Relaxed structures: Sr2IrPdO6

One point defect at a time was put into Sr2IrPdO6: Sr vacancy; Li interstitial. The perfect cell has 30 atoms. Its lattice was held, and the atoms relaxed.

Sr2IrPdO6 (P-1), spin-polarized, relaxed in r2SCAN:
{"group": "P-1", "cell": {"a": 5.055, "b": 5.389, "c": 5.926, "alpha": 62.96, "beta": 72.6, "gamma": 90.0}, "sites": [["Ir", "1e", 0.5, 0.5, 0], ["O", "2i", 0.2272, 0.3258, 0.3489], ["O", "2i", 0.3082, 0.3209, 0.8559], ["O", "2i", 0.3092, 0.8241, 0.8558], ["Pd", "1a", 0, 0, 0], ["Sr", "2i", 0.2877, 0.7712, 0.4574]]}

Sr2IrPdO6 (P-1), spin-polarized, relaxed in PBEsol:
{"group": "P-1", "cell": {"a": 4.982, "b": 5.349, "c": 5.916, "alpha": 63.12, "beta": 73.06, "gamma": 90.0}, "sites": [["Ir", "1e", 0.5, 0.5, 0], ["O", "2i", 0.2267, 0.3242, 0.3517], ["O", "2i", 0.3066, 0.3203, 0.8553], ["O", "2i", 0.3068, 0.8246, 0.8553], ["Pd", "1a", 0, 0, 0], ["Sr", "2i", 0.2882, 0.7706, 0.4588]]}

A neutral Sr vacancy in Sr2IrPdO6 (P-1), 30-atom cell, spin-polarized, relaxed in r2SCAN:
29
Lattice="3.5663 -2.6945 4.7726 -1.7121 5.3891 4.7562 -6.9905 -2.6945 4.7398" pbc="T T T"
Ir -0.864 2.693 2.386
O -1.91 -1.348 3.28
O -1.941 1.347 3.318
Pd -1.677 -0.014 4.736
Pd -6.982 -2.7 4.75
O -3.854 -2.686 5.79
O -3.989 2.685 5.849
O 1.281 0.042 5.965
Sr 0.694 -2.623 6.078
O -1.468 -1.354 6.22
O -6.865 -1.334 6.209
Sr -4.69 -0.149 6.187
O -1.521 1.315 6.197
O -1.577 4.03 6.197
Ir -2.578 2.691 7.117
Ir -2.555 -2.696 7.158
O -3.49 -4.093 8.03
O -3.657 1.317 8.01
O -3.515 -1.336 8.053
O 1.609 1.379 8.07
Sr -5.775 2.714 8.083
Sr -0.518 -0.021 8.161
O -1.146 -2.711 8.441
O -6.537 0.209 8.449
O -1.228 2.519 8.408
Pd -3.416 0.003 9.505
Sr -6.398 0.08 10.915
O -3.181 1.366 10.948
O -3.211 -1.324 10.975

A neutral Sr vacancy in Sr2IrPdO6 (P-1), 30-atom cell, spin-polarized, relaxed in PBEsol (doubtful):
29
Lattice="3.5999 -2.6744 4.7462 -1.6763 5.3489 4.691 -6.9525 -2.6744 4.6358" pbc="T T T"
Pd 0.007 -0.002 0.015
O -1.893 -1.338 3.241
O -1.919 1.327 3.257
Pd -1.648 -0.011 4.676
O -3.799 -2.669 5.681
O -3.935 2.675 5.747
O 1.334 0.053 5.891
Sr 0.728 -2.606 6.013
O -6.796 -1.319 6.073
O -1.411 -1.335 6.141
Sr -4.638 -0.165 6.09
O -1.458 1.31 6.111
O -1.514 4.011 6.125
Ir -2.522 2.669 7.02
Ir -2.499 -2.679 7.058
Ir 2.751 0.003 7.096
O -3.457 -4.065 7.922
O -3.486 -1.333 7.949
O -3.605 1.296 7.892
Sr -5.705 2.692 7.947
O 1.661 1.37 8.001
Sr -0.453 -0.021 8.064
O -1.091 -2.694 8.35
O -6.487 0.206 8.319
O -1.168 2.487 8.318
Pd -3.343 0 9.371
O -3.12 -1.308 10.829
Sr -6.32 0.096 10.758
O -3.083 1.351 10.796

A neutral Li interstitial in Sr2IrPdO6 (P-1), 30-atom cell, spin-polarized, relaxed in r2SCAN:
{"group": "P-1", "cell": {"a": 6.539, "b": 7.389, "c": 8.865, "alpha": 72.23, "beta": 85.1, "gamma": 87.54}, "sites": [["Ir", "1b", 0, 0, 0.5], ["Ir", "2i", 0.33, 0.3307, 0.8315], ["Li", "1e", 0.5, 0.5, 0], ["O", "2i", 0.0655, 0.2408, 0.9122], ["O", "2i", 0.078, 0.9027, 0.7195], ["O", "2i", 0.095, 0.7671, 0.4511], ["O", "2i", 0.2465, 0.564, 0.8967], ["O", "2i", 0.2604, 0.4381, 0.6105], ["O", "2i", 0.2644, 0.0923, 0.4143], ["O", "2i", 0.4023, 0.5683, 0.2346], ["O", "2i", 0.403, 0.2372, 0.058], ["O", "2i", 0.43, 0.1049, 0.7755], ["Pd", "1g", 0, 0.5, 0.5], ["Pd", "2i", 0.3352, 0.8391, 0.8315], ["Sr", "2i", 0.1094, 0.3993, 0.186], ["Sr", "2i", 0.2026, 0.9299, 0.1597], ["Sr", "2i", 0.4679, 0.7374, 0.5141]]}

A neutral Li interstitial in Sr2IrPdO6 (P-1), 30-atom cell, spin-polarized, relaxed in PBEsol:
{"group": "P-1", "cell": {"a": 6.53, "b": 7.309, "c": 8.774, "alpha": 72.68, "beta": 85.87, "gamma": 87.69}, "sites": [["Ir", "1b", 0, 0, 0.5], ["Ir", "2i", 0.3293, 0.3301, 0.8307], ["Li", "1e", 0.5, 0.5, 0], ["O", "2i", 0.0634, 0.2408, 0.913], ["O", "2i", 0.0783, 0.9029, 0.7207], ["O", "2i", 0.095, 0.7663, 0.4501], ["O", "2i", 0.2449, 0.5642, 0.8959], ["O", "2i", 0.2607, 0.4371, 0.6089], ["O", "2i", 0.2661, 0.0925, 0.4127], ["O", "2i", 0.4013, 0.568, 0.2352], ["O", "2i", 0.403, 0.2356, 0.058], ["O", "2i", 0.4294, 0.1035, 0.7749], ["Pd", "1g", 0, 0.5, 0.5], ["Pd", "2i", 0.335, 0.8383, 0.8315], ["Sr", "2i", 0.1121, 0.3987, 0.1847], ["Sr", "2i", 0.2023, 0.9293, 0.1607], ["Sr", "2i", 0.4678, 0.7379, 0.5141]]}
